Relaxed structures: SrMgSn

Films of SrMgSn with (100) faces were cut to different thicknesses. Each has the bulk's composition, and bare surfaces. The in-plane lattice was held at the bulk's, and all atoms relaxed.

The (100) surface of SrMgSn (Pnma), 4.0 Å film, relaxed in r2SCAN (VASP):
6
Lattice="4.8989 0 0 0 8.8222 0 0 0 16.5798" pbc="T T F"
Mg 3.674 6.852 6.983
Sn 1.225 0.081 7.272
Sr 3.674 2.744 7.282
Sr 1.225 6.078 9.298
Sn 3.674 8.741 9.308
Mg 1.225 1.97 9.597

The (100) surface of SrMgSn (Pnma), 4.0 Å film, relaxed in PBEsol (VASP):
6
Lattice="4.8738 0 0 0 8.7379 0 0 0 16.5798" pbc="T T F"
Mg 3.655 6.758 6.982
Sn 1.218 0.082 7.277
Sr 3.655 2.71 7.288
Sr 1.218 6.027 9.292
Sn 3.655 8.656 9.303
Mg 1.218 1.98 9.598

The (100) surface of SrMgSn (Pnma), 8.1 Å film, relaxed in r2SCAN (VASP):
12
Lattice="4.8989 0 0 0 8.8222 0 0 0 20.6293" pbc="T T F"
Sn 1.225 0.611 6.669
Mg 3.674 8.275 7.075
Sr 3.674 2.679 7.897
Sr 1.225 6.335 8.49
Mg 1.225 0.646 9.612
Sn 1.225 3.51 10.277
Sn 3.674 7.921 10.353
Mg 3.674 5.057 11.017
Sr 3.674 1.924 12.14
Sr 1.225 7.09 12.732
Mg 1.225 3.864 13.555
Sn 3.674 5.022 13.96

The (100) surface of SrMgSn (Pnma), 8.1 Å film, relaxed in PBEsol (VASP):
12
Lattice="4.8738 0 0 0 8.7379 0 0 0 20.6293" pbc="T T F"
Sn 1.218 0.683 6.694
Mg 3.655 8.194 7.115
Sr 3.655 2.652 7.983
Sr 1.218 6.222 8.426
Mg 1.218 0.632 9.629
Sn 1.218 3.462 10.348
Sn 3.655 7.831 10.282
Mg 3.655 5.001 11
Sr 3.655 1.853 12.203
Sr 1.218 7.021 12.647
Mg 1.218 3.825 13.515
Sn 3.655 5.052 13.936

The (100) surface of SrMgSn (Pnma), 12.1 Å film, relaxed in r2SCAN (VASP):
18
Lattice="4.8989 0 0 0 8.8222 0 0 0 24.6789" pbc="T T F"
Sn 1.225 0.848 6.582
Mg 3.674 8.462 7.079
Sr 3.674 2.809 7.941
Sr 1.225 6.35 8.381
Mg 1.225 0.685 9.511
Sn 3.674 7.834 10.141
Sn 1.225 3.562 10.399
Mg 3.674 5.031 11.106
Sr 3.674 1.73 12.203
Sr 1.225 7.093 12.476
Mg 1.225 3.791 13.573
Sn 3.674 5.26 14.28
Sn 1.225 0.988 14.538
Mg 3.674 8.137 15.168
Sr 3.674 2.472 16.298
Sr 1.225 6.014 16.738
Mg 1.225 0.361 17.599
Sn 3.674 7.974 18.096

The (100) surface of SrMgSn (Pnma), 12.1 Å film, relaxed in PBEsol (VASP):
18
Lattice="4.8738 0 0 0 8.7379 0 0 0 24.6789" pbc="T T F"
Sn 1.218 0.878 6.634
Mg 3.655 8.366 7.121
Sr 3.655 2.778 8.019
Sr 1.218 6.268 8.416
Mg 1.218 0.676 9.557
Sn 3.655 7.764 10.161
Sn 1.218 3.526 10.43
Mg 3.655 4.986 11.124
Sr 3.655 1.713 12.216
Sr 1.218 7.025 12.462
Mg 1.218 3.752 13.555
Sn 3.655 5.212 14.249
Sn 1.218 0.974 14.517
Mg 3.655 8.062 15.122
Sr 3.655 2.47 16.262
Sr 1.218 5.96 16.66
Mg 1.218 0.372 17.558
Sn 3.655 7.86 18.045

The (100) surface of SrMgSn (Pnma), 16.2 Å film, relaxed in r2SCAN (VASP):
24
Lattice="4.8989 0 0 0 8.8222 0 0 0 28.7284" pbc="T T F"
Sn 1.225 0.823 6.569
Mg 3.674 8.427 7.004
Sr 3.674 2.735 7.961
Sr 1.225 6.298 8.35
Mg 1.225 0.627 9.485
Sn 3.674 7.783 10.078
Sn 1.225 3.495 10.414
Mg 3.674 4.99 11.076
Sr 3.674 1.647 12.205
Sr 1.225 7.062 12.427
Mg 1.225 3.764 13.539
Sn 3.674 5.283 14.166
Sn 1.225 0.872 14.562
Mg 3.674 8.175 15.19
Sr 3.674 2.651 16.301
Sr 1.225 6.058 16.523
Mg 1.225 0.578 17.652
Sn 3.674 7.906 18.314
Sn 1.225 3.372 18.65
Mg 3.674 5.038 19.244
Sr 3.674 1.887 20.378
Sr 1.225 7.146 20.767
Mg 1.225 4.016 21.724
Sn 3.674 5.234 22.16

The (100) surface of SrMgSn (Pnma), 16.2 Å film, relaxed in PBEsol (VASP):
24
Lattice="4.8738 0 0 0 8.7379 0 0 0 28.7284" pbc="T T F"
Sn 1.218 0.853 6.637
Mg 3.655 8.324 7.074
Sr 3.655 2.7 8.069
Sr 1.218 6.21 8.405
Mg 1.218 0.618 9.556
Sn 3.655 7.721 10.117
Sn 1.218 3.464 10.469
Mg 3.655 4.949 11.11
Sr 3.655 1.639 12.244
Sr 1.218 6.989 12.444
Mg 1.218 3.723 13.567
Sn 3.655 5.237 14.171
Sn 1.218 0.868 14.557
Mg 3.655 8.092 15.161
Sr 3.655 2.62 16.284
Sr 1.218 6.008 16.484
Mg 1.218 0.58 17.618
Sn 3.655 7.833 18.26
Sn 1.218 3.352 18.612
Mg 3.655 4.987 19.173
Sr 3.655 1.842 20.323
Sr 1.218 7.069 20.659
Mg 1.218 3.955 21.654
Sn 3.655 5.222 22.092
